Computed properties of CuGeO2 (Cm)

This crystal was built from SnGeO2 (Cm; itself made from SnO by substitution) by replacing Sn by Cu.

VASP relaxed the cell in rev-vdW-DF2, with PBE PAW potentials (O, Cu, Ge_d), a 520 eV cutoff, Gaussian smearing of 0.1 eV.

Computing times, on virtual CPUs of a shared server
Method | k-points | One run
rev-vdW-DF2 (VASP) | 12×12×4 | 3.2 min on 12 CPUs
One run is the wall time to compute the 8-atom cell from scratch, at fixed geometry with those k-points, plus any analysis of its bands, orbitals and charges, which differs between methods.

An atom moved by 0.9 Å as the cell relaxed, so its bonds may not be those that it was built with. The cell's proportions changed by 44% as it relaxed. A machine-learned potential finds that this structure, once disturbed, distorts and gains at least 112 meV per atom. The relaxed crystal lies within 0.1 Å of the higher symmetry Fmm2. In a test of crystals so near a higher symmetry, about one in twenty had stopped over 1 meV per atom short of its minimum. The density of states is a broadened average over interpolated bands, and can be 20% or more from the value at the Fermi level itself. rev-vdW-DF2 often misses the gap of magnetic compounds like this one. The spins were started parallel, and another order may lie lower.

The crystal is monoclinic, Cm (No. 8), with a = 4.999 Å, b = 4.229 Å, c = 9.206 Å, β = 105.5°. Its sites are O 2a (0.415, 0, 0.006), 2a (0.598, 0, 0.460), 2a (0.773, 0, 0.811), 2a (0.049, 0, 0.265); Ge 2a (0.220, 0, 0.475), 2a (0.379, 0, 0.796); Cu 2a (0.981, 0, 0.037), 2a (0.584, 0, 0.234).

Property | rev-vdW-DF2
Formation energy (eV/atom) | −0.869
Spin moment per atom (μB) | 0.10
Volume per atom (Å³) | 11.72
Density of states at E_F (states/eV per atom) | 0.43

It has no band gap in rev-vdW-DF2, and the states at the Fermi level are mainly Cu d and O p. Local-orbital vdW-DF-cx in the program SIESTA disagrees on the density of states at E_F, giving 0.67 states/eV per atom.